Relaxed structures: NbSnS2Se2

In NbSnS2Se2, one Sn atom in 4 was replaced by V, Fe or In. All runs used one cell of 24 atoms, in which the atoms and the lattice relaxed.

NbSnS2Se2 (P-3m1), relaxed in r2SCAN+rVV10:
{"group": "P-3m1", "cell": {"a": 3.586, "c": 12.13}, "sites": [["Nb", "1a", 0, 0, 0], ["S", "2d", "1/3", "2/3", 0.3768], ["Se", "2d", "1/3", "2/3", 0.8678], ["Sn", "1b", 0, 0, 0.5]]}

V substituting for Sn in NbSnS2Se2 (P-3m1), 1 in 4, spin-polarized, relaxed in r2SCAN+rVV10:
{"group": "P-3m1", "cell": {"a": 7.148, "c": 11.863}, "sites": [["Nb", "1a", 0, 0, 0], ["Nb", "3e", 0, 0.5, 0], ["S", "2d", "1/3", "2/3", 0.3738], ["S", "6i", 0.1601, 0.3202, 0.6198], ["Se", "2d", "1/3", "2/3", 0.8642], ["Se", "6i", 0.1665, 0.3331, 0.1355], ["Sn", "3f", 0, 0.5, 0.5], ["V", "1b", 0, 0, 0.5]]}

V substituting for Sn in NbSnS2Se2 (P-3m1), 1 in 4, spin-polarized, relaxed in rVV10:
{"group": "P-3m1", "cell": {"a": 7.24, "c": 11.877}, "sites": [["Nb", "1a", 0, 0, 0], ["Nb", "3e", 0, 0.5, 0], ["S", "2d", "1/3", "2/3", 0.3704], ["S", "6i", 0.1572, 0.3144, 0.6217], ["Se", "2d", "1/3", "2/3", 0.8617], ["Se", "6i", 0.1666, 0.3331, 0.1379], ["Sn", "3f", 0, 0.5, 0.5], ["V", "1b", 0, 0, 0.5]]}

Fe substituting for Sn in NbSnS2Se2 (P-3m1), 1 in 4, spin-polarized, relaxed in r2SCAN+rVV10 (doubtful: the run may have ended in a false, metastable or unconverged electronic or spin state):
{"group": "P-3m1", "cell": {"a": 7.122, "c": 11.83}, "sites": [["Fe", "1b", 0, 0, 0.5], ["Nb", "1a", 0, 0, 0], ["Nb", "3e", 0, 0.5, 0], ["S", "2d", "1/3", "2/3", 0.3721], ["S", "6i", 0.1541, 0.3082, 0.6153], ["Se", "2d", "1/3", "2/3", 0.8626], ["Se", "6i", 0.1666, 0.3332, 0.1362], ["Sn", "3f", 0, 0.5, 0.5]]}

Fe substituting for Sn in NbSnS2Se2 (P-3m1), 1 in 4, spin-polarized, relaxed in rVV10:
{"group": "P-3m1", "cell": {"a": 7.224, "c": 11.78}, "sites": [["Fe", "1b", 0, 0, 0.5], ["Nb", "1a", 0, 0, 0], ["Nb", "3e", 0, 0.5, 0], ["S", "2d", "1/3", "2/3", 0.3684], ["S", "6i", 0.1522, 0.3044, 0.6173], ["Se", "2d", "1/3", "2/3", 0.8593], ["Se", "6i", 0.1666, 0.3332, 0.139], ["Sn", "3f", 0, 0.5, 0.5]]}

In substituting for Sn in NbSnS2Se2 (P-3m1), 1 in 4, relaxed in r2SCAN+rVV10:
{"group": "P-3m1", "cell": {"a": 7.194, "c": 11.85}, "sites": [["In", "1b", 0, 0, 0.5], ["Nb", "1a", 0, 0, 0], ["Nb", "3e", 0, 0.5, 0], ["S", "2d", "1/3", "2/3", 0.3732], ["S", "6i", 0.1696, 0.3391, 0.6254], ["Se", "2d", "1/3", "2/3", 0.8653], ["Se", "6i", 0.1665, 0.3331, 0.1352], ["Sn", "3f", 0, 0.5, 0.5]]}

In substituting for Sn in NbSnS2Se2 (P-3m1), 1 in 4, relaxed in rVV10:
{"group": "P-3m1", "cell": {"a": 7.309, "c": 11.842}, "sites": [["In", "1b", 0, 0, 0.5], ["Nb", "1a", 0, 0, 0], ["Nb", "3e", 0, 0.5, 0], ["S", "2d", "1/3", "2/3", 0.3705], ["S", "6i", 0.1693, 0.3385, 0.628], ["Se", "2d", "1/3", "2/3", 0.8632], ["Se", "6i", 0.1665, 0.333, 0.1374], ["Sn", "3f", 0, 0.5, 0.5]]}
